Pb3CdSe4 (P4/mmm)

The starting structure is a calculated one from the Alexandria database (agm006037953).

How was it computed?
We optimised the atoms and lattice with plane-wave r2SCAN in VASP, keeping the symmetry. We then ran the hybrid HSE06 (VASP) on the result. For comparison we relaxed it with PBEsol (VASP) and the machine-learned potential MACE-MPA-0.

Computing times, on virtual CPUs of a shared Intel Xeon server
Method | k-points | One run
r2SCAN (VASP) | 7×7×2 | not given
r2SCAN (GPAW) | 7×7×2 | 7.7 min on 8 CPUs
PBEsol (VASP) | 7×7×2 | not given
MS2 (VASP) | 7×7×2 | not given
r2SCAN-L (VASP) | 7×7×2 | not given
HSE06 (VASP) | 4×4×1 | not given
MACE-MPA-0 | n/a | under 1 s on 1 CPU
One run is the wall time to compute the 8-atom cell from scratch, at fixed geometry with those k-points, plus any analysis of its bands, orbitals and charges, which differs between methods.

A machine-learned potential finds that this structure, once disturbed, distorts and gains at least 6 meV per atom. Spin-orbit coupling is left out of the properties listed below, though the crystal holds Pb.

Where are the atoms?
The crystal is tetragonal, P4/mmm (No. 123), with a = 4.309 Å, c = 12.087 Å. Its sites are Se 1c (1/2, 1/2, 0), 1d (1/2, 1/2, 1/2), 2g (0, 0, 0.2665); Cd 1b (0, 0, 1/2); Pb 1a (0, 0, 0), 2h (1/2, 1/2, 0.2578). Cd has 6 Se at 2.82 to 3.05 Å; Pb has 6 Se at 2.93 to 3.22 Å.

What is known of its stability?
At 0 K, PBEsol finds it unstable, with imaginary vibration at the zone centre (down to 36i cm⁻¹).

What does the calculation predict?
Property | r2SCAN | HSE06 | PBEsol | MACE-MPA-0
Band gap (eV) | 0.11 | 0.45 | 0.00 | n/a
Formation energy (eV/atom) | −0.641 | n/a | −0.490 | −0.535
Volume per atom (Å³) | 28.06 | n/a | 27.06 | 28.62
Bulk modulus (GPa) | n/a | n/a | 55 | 45
Shear modulus (GPa) | n/a | n/a | 28 | 22
Debye temperature from elasticity (K) | n/a | n/a | 206 | 184
Highest TO phonon at Γ (cm⁻¹) | n/a | n/a | 160 | 166

The tight-binding model GFN1-xTB disagrees on the bulk modulus, giving 79 GPa.